Relaxed structures: Nb4BSi

Films of Nb4BSi with (101) faces were cut to different thicknesses. Each has the bulk's composition, and bare surfaces. The in-plane lattice was held at the bulk's, and all atoms relaxed.

Nb4BSi (P4/mcc), relaxed in PBEsol:
{"group": "P4/mcc", "cell": {"a": 5.943, "c": 4.992}, "sites": [["B", "2c", 0.5, 0.5, 0.25], ["Nb", "8m", 0.1811, 0.3523, 0], ["Si", "2a", 0, 0, 0.25]]}

The (101) surface of Nb4BSi (P4/mcc), 3.8 Å film, relaxed in r2SCAN:
12
Lattice="5.9868 0 0 0 7.8123 0 0 0 15.6927" pbc="T T F"
Nb 1.984 7.021 6.615
Si 5.969 5.198 6.688
Nb 4.923 2.742 6.817
B 3.019 1.289 7.174
Nb 4.925 7.689 7.291
Nb 2.143 3.664 7.501
Nb 3.844 5.499 8.192
Nb 1.061 1.474 8.401
B 2.968 0.061 8.519
Nb 1.064 6.421 8.876
Si 0.017 3.965 9.004
Nb 4.003 2.142 9.078

The (101) surface of Nb4BSi (P4/mcc), 3.8 Å film, relaxed in PBEsol:
12
Lattice="5.9423 0 0 0 7.7608 0 0 0 15.6927" pbc="T T F"
Nb 1.975 6.979 6.615
Si 5.926 5.168 6.686
Nb 4.889 2.725 6.828
B 2.993 1.287 7.18
Nb 4.891 7.645 7.283
Nb 2.127 3.636 7.499
Nb 3.815 5.466 8.194
Nb 1.051 1.458 8.409
B 2.949 0.055 8.512
Nb 1.053 6.378 8.865
Si 0.016 3.935 9.007
Nb 3.967 2.124 9.077

The (101) surface of Nb4BSi (P4/mcc), 5.7 Å film, relaxed in r2SCAN:
18
Lattice="5.9868 0 0 0 7.8123 0 0 0 17.6038" pbc="T T F"
Nb 4.815 2.79 6.723
Si 0.062 5.307 6.65
Nb 2.144 7.018 6.724
B 3.03 1.353 7.276
Nb 2.068 3.642 7.279
Nb 4.9 7.799 7.278
Nb 3.916 5.374 8.311
Nb 1.031 1.324 8.495
Si 5.979 3.774 8.802
B 3.027 7.68 8.802
Nb 1.031 6.223 9.109
Nb 3.916 2.174 9.293
Nb 2.068 3.906 10.325
B 3.03 6.195 10.327
Nb 4.9 7.561 10.326
Nb 2.144 0.53 10.879
Nb 4.815 4.757 10.88
Si 0.062 2.241 10.954

The (101) surface of Nb4BSi (P4/mcc), 5.7 Å film, relaxed in PBEsol:
18
Lattice="5.9423 0 0 0 7.7608 0 0 0 17.6038" pbc="T T F"
Nb 4.777 2.768 6.738
Si 0.059 5.274 6.659
Nb 2.132 6.965 6.733
B 3.006 1.336 7.294
Nb 2.059 3.615 7.293
Nb 4.872 7.752 7.296
Nb 3.883 5.345 8.307
Nb 1.02 1.315 8.5
Si 5.927 3.749 8.802
B 3.001 7.629 8.802
Nb 1.02 6.183 9.104
Nb 3.883 2.153 9.297
Nb 2.059 3.883 10.311
B 3.006 6.162 10.31
Nb 4.872 7.507 10.307
Nb 2.132 0.533 10.871
Si 0.059 2.224 10.944
Nb 4.777 4.73 10.866

The (101) surface of Nb4BSi (P4/mcc), 7.6 Å film, relaxed in r2SCAN:
24
Lattice="5.9868 0 0 0 7.8123 0 0 0 19.5148" pbc="T T F"
Nb 4.843 2.767 6.692
Si 5.982 5.303 6.732
Nb 2.084 6.968 6.735
B 2.998 1.278 7.215
Nb 2.079 3.692 7.234
Nb 4.877 7.743 7.259
Nb 0.985 1.369 8.41
Nb 3.867 5.428 8.47
B 2.998 0.049 8.702
Si 5.975 3.843 8.748
Nb 3.955 2.185 9.152
Nb 1.138 6.242 9.162
Nb 2.032 3.747 10.363
Nb 4.849 7.502 10.353
Si 0.012 2.089 10.766
B 2.989 5.883 10.813
Nb 2.12 0.504 11.045
Nb 5.002 4.564 11.104
Nb 3.908 2.24 12.281
B 2.989 4.655 12.3
Nb 1.109 6.002 12.256
Si 0.005 0.629 12.783
Nb 1.144 3.165 12.823
Nb 3.903 6.777 12.78

The (101) surface of Nb4BSi (P4/mcc), 7.6 Å film, relaxed in PBEsol:
24
Lattice="5.9423 0 0 0 7.7608 0 0 0 19.5148" pbc="T T F"
Nb 4.799 2.752 6.714
Si 5.934 5.281 6.739
Nb 2.083 6.919 6.758
B 2.975 1.283 7.234
Nb 2.071 3.672 7.243
Nb 4.849 7.705 7.278
Nb 0.978 1.355 8.421
Nb 3.833 5.398 8.481
B 2.977 0.042 8.717
Si 5.929 3.82 8.75
Nb 3.92 2.171 9.17
Nb 1.127 6.203 9.175
Nb 2.023 3.723 10.345
Nb 4.815 7.451 10.34
Si 0.013 2.073 10.765
B 2.965 5.851 10.798
Nb 2.109 0.495 11.034
Nb 4.964 4.538 11.093
Nb 1.093 5.949 12.237
Nb 3.871 2.221 12.272
B 2.968 4.61 12.281
Si 0.008 0.612 12.776
Nb 1.143 3.141 12.801
Nb 3.859 6.735 12.757
